Relaxed structures: In2O3

Films of In2O3 with (100) faces were cut to different thicknesses. Each has the bulk's composition, and bare surfaces. The in-plane lattice was held at the bulk's, and all atoms relaxed.

The (100) surface of In2O3 (C2/m), 5.8 Å film, relaxed in r2SCAN (VASP):
10
Lattice="6.8759 0 0 0 3.3128 0 0 0 17.8383" pbc="T T F"
O 2.01 1.656 6.781
O 4.842 1.656 6.781
In 3.426 0 7.086
In 6.864 1.656 7.456
O 6.863 0 8.645
O 3.424 0 9.193
In 3.423 1.656 10.383
In 6.861 0 10.753
O 1.402 1.656 11.057
O 5.445 1.656 11.057

The (100) surface of In2O3 (C2/m), 11.6 Å film, relaxed in r2SCAN (VASP):
20
Lattice="6.8759 0 0 0 3.3128 0 0 0 23.6541" pbc="T T F"
O 1.996 1.656 6.696
O 4.83 1.656 6.801
In 3.39 0 7.092
In 6.865 1.656 7.386
O 0.086 0 8.588
O 3.255 0 9.183
In 3.367 1.656 10.407
In 6.847 0 10.664
O 5.459 1.656 10.783
O 1.422 1.656 11.274
O 3.695 0 12.38
O 6.534 0 12.871
In 5.146 1.656 12.99
In 1.75 0 13.247
O 1.862 1.656 14.472
O 5.031 1.656 15.066
In 5.128 0 16.268
In 1.727 1.656 16.562
O 0.287 0 16.854
O 3.121 0 16.958

The (100) surface of In2O3 (C2/m), 17.4 Å film, relaxed in r2SCAN (VASP):
30
Lattice="6.8759 0 0 0 3.3128 0 0 0 29.4699" pbc="T T F"
O 1.999 1.656 6.696
O 4.833 1.656 6.805
In 3.392 0 7.094
In 6.868 1.656 7.384
O 0.09 0 8.587
O 3.256 0 9.182
In 3.369 1.656 10.409
In 6.828 0 10.658
O 5.462 1.656 10.783
O 1.416 1.656 11.279
O 3.693 0 12.324
O 6.528 0 12.878
In 5.135 1.656 13.001
In 1.752 0 13.184
O 1.928 1.656 14.418
O 4.895 1.656 15.052
In 5.071 0 16.286
In 1.688 1.656 16.469
O 0.294 0 16.592
O 3.13 0 17.145
O 5.406 1.656 18.191
O 1.361 1.656 18.687
In 6.87 0 18.811
In 3.454 1.656 19.061
O 3.567 0 20.288
O 6.732 0 20.883
In 6.83 1.656 22.086
In 3.43 0 22.376
O 1.989 1.656 22.665
O 4.824 1.656 22.774
